Relaxed structures: HfPt

In HfPt, a fraction x of the Hf atoms was replaced by V. Every composition used one cell of 8 atoms with 4 of these sites, and the atoms and the lattice relaxed.

HfPt (P4/nmm), relaxed in AM05 (VASP):
{"group": "P4/nmm", "origin": 2, "cell": {"a": 3.505, "c": 5.92}, "sites": [["Hf", "2c", 0.25, 0.25, 0.831], ["Pt", "2c", 0.25, 0.25, 0.3509]]}

HfPt (P4/nmm), relaxed in OFR2 (VASP):
{"group": "P4/nmm", "origin": 2, "cell": {"a": 3.54, "c": 5.896}, "sites": [["Hf", "2c", 0.25, 0.25, 0.8272], ["Pt", "2c", 0.25, 0.25, 0.3463]]}

HfPt (P4/nmm), relaxed in r2SCAN+SOC (our DFT code):
{"group": "P4/nmm", "origin": 2, "cell": {"a": 3.568, "c": 5.915}, "sites": [["Hf", "2c", 0.25, 0.25, 0.8261], ["Pt", "2c", 0.25, 0.25, 0.3457]]}

HfPt (P4/nmm), relaxed in HSE06 (our DFT code):
{"group": "P4/nmm", "origin": 2, "cell": {"a": 3.556, "c": 5.996}, "sites": [["Hf", "2c", 0.25, 0.25, 0.8244], ["Pt", "2c", 0.25, 0.25, 0.3485]]}

HfPt (P4/nmm), relaxed in WC (SIESTA):
{"group": "P4/nmm", "origin": 2, "cell": {"a": 3.515, "c": 5.95}, "sites": [["Hf", "2c", 0.25, 0.25, 0.8312], ["Pt", "2c", 0.25, 0.25, 0.3507]]}

Hf3VPt4 (I4mm), relaxed in PBEsol (our DFT code):
{"group": "I4mm", "cell": {"a": 4.82, "c": 11.778}, "sites": [["Hf", "2a", 0, 0, 0.3326], ["Hf", "4b", 0, 0.5, 0.1743], ["Pt", "2a", 0, 0, 0.0631], ["Pt", "2a", 0, 0, 0.5738], ["Pt", "4b", 0, 0.5, 0.4266], ["V", "2a", 0, 0, 0.8288]]}

Hf3VPt4 (I4mm), relaxed in OFR2 (VASP):
{"group": "I4mm", "cell": {"a": 4.833, "c": 11.773}, "sites": [["Hf", "2a", 0, 0, 0.334], ["Hf", "4b", 0, 0.5, 0.173], ["Pt", "2a", 0, 0, 0.0654], ["Pt", "2a", 0, 0, 0.5744], ["Pt", "4b", 0, 0.5, 0.4253], ["V", "2a", 0, 0, 0.8296]]}

HfVPt2 (Imma), relaxed in PBEsol (our DFT code):
{"group": "Imma", "cell": {"a": 4.707, "b": 4.727, "c": 11.579}, "sites": [["Hf", "4e", 0, 0.25, 0.6742], ["Pt", "4e", 0, 0.25, 0.4242], ["Pt", "4e", 0, 0.25, 0.9341], ["V", "4e", 0, 0.25, 0.1767]]}

HfVPt2 (Imma), relaxed in AM05 (VASP):
{"group": "Imma", "cell": {"a": 4.692, "b": 4.709, "c": 11.568}, "sites": [["Hf", "4e", 0, 0.25, 0.674], ["Pt", "4e", 0, 0.25, 0.4245], ["Pt", "4e", 0, 0.25, 0.934], ["V", "4e", 0, 0.25, 0.177]]}

HfVPt2 (Imma), relaxed in OFR2 (VASP):
{"group": "Imma", "cell": {"a": 4.711, "b": 4.727, "c": 11.618}, "sites": [["Hf", "4e", 0, 0.25, 0.6733], ["Pt", "4e", 0, 0.25, 0.424], ["Pt", "4e", 0, 0.25, 0.9327], ["V", "4e", 0, 0.25, 0.1764]]}

HfVPt2 (Imma), relaxed in r2SCAN+SOC (our DFT code):
{"group": "Imma", "cell": {"a": 4.733, "b": 4.75, "c": 11.667}, "sites": [["Hf", "4e", 0, 0.25, 0.6733], ["Pt", "4e", 0, 0.25, 0.4242], ["Pt", "4e", 0, 0.25, 0.9328], ["V", "4e", 0, 0.25, 0.176]]}

HfVPt2 (Imma), relaxed in HSE06 (our DFT code):
{"group": "Imma", "cell": {"a": 4.69, "b": 4.716, "c": 11.83}, "sites": [["Hf", "4e", 0, 0.25, 0.6732], ["Pt", "4e", 0, 0.25, 0.4243], ["Pt", "4e", 0, 0.25, 0.9318], ["V", "4e", 0, 0.25, 0.177]]}

HfVPt2 (Imma), relaxed in WC (SIESTA):
{"group": "Imma", "cell": {"a": 4.709, "b": 4.728, "c": 11.64}, "sites": [["Hf", "4e", 0, 0.25, 0.1741], ["Pt", "4e", 0, 0.25, 0.4335], ["Pt", "4e", 0, 0.25, 0.9241], ["V", "4e", 0, 0.25, 0.6769]]}

HfV3Pt4 (I4mm), relaxed in PBEsol (our DFT code):
{"group": "I4mm", "cell": {"a": 4.596, "c": 11.463}, "sites": [["Hf", "2a", 0, 0, 0.6814], ["Pt", "2a", 0, 0, 0.4205], ["Pt", "2a", 0, 0, 0.9287], ["Pt", "4b", 0, 0.5, 0.0683], ["V", "2a", 0, 0, 0.1842], ["V", "4b", 0, 0.5, 0.3244]]}

HfV3Pt4 (I4mm), relaxed in OFR2 (VASP):
{"group": "I4mm", "cell": {"a": 4.597, "c": 11.517}, "sites": [["Hf", "2a", 0, 0, 0.6804], ["Pt", "2a", 0, 0, 0.4205], ["Pt", "2a", 0, 0, 0.9274], ["Pt", "4b", 0, 0.5, 0.0692], ["V", "2a", 0, 0, 0.1839], ["V", "4b", 0, 0.5, 0.3248]]}

VPt (P4/nmm), relaxed in OFR2 (VASP):
{"group": "P4/nmm", "origin": 2, "cell": {"a": 3.166, "c": 5.697}, "sites": [["Pt", "2c", 0.25, 0.25, 0.3496], ["V", "2c", 0.25, 0.25, 0.8659]]}

VPt (P4/nmm), relaxed in r2SCAN+SOC (our DFT code):
{"group": "P4/nmm", "origin": 2, "cell": {"a": 3.174, "c": 5.723}, "sites": [["Pt", "2c", 0.25, 0.25, 0.3494], ["V", "2c", 0.25, 0.25, 0.8655]]}

VPt (P4/nmm), relaxed in HSE06 (our DFT code):
{"group": "P4/nmm", "origin": 2, "cell": {"a": 3.107, "c": 5.913}, "sites": [["Pt", "2c", 0.25, 0.25, 0.3448], ["V", "2c", 0.25, 0.25, 0.8704]]}

VPt (P4/nmm), relaxed in WC (SIESTA):
{"group": "P4/nmm", "origin": 2, "cell": {"a": 3.169, "c": 5.697}, "sites": [["Pt", "2c", 0.25, 0.25, 0.3502], ["V", "2c", 0.25, 0.25, 0.8671]]}
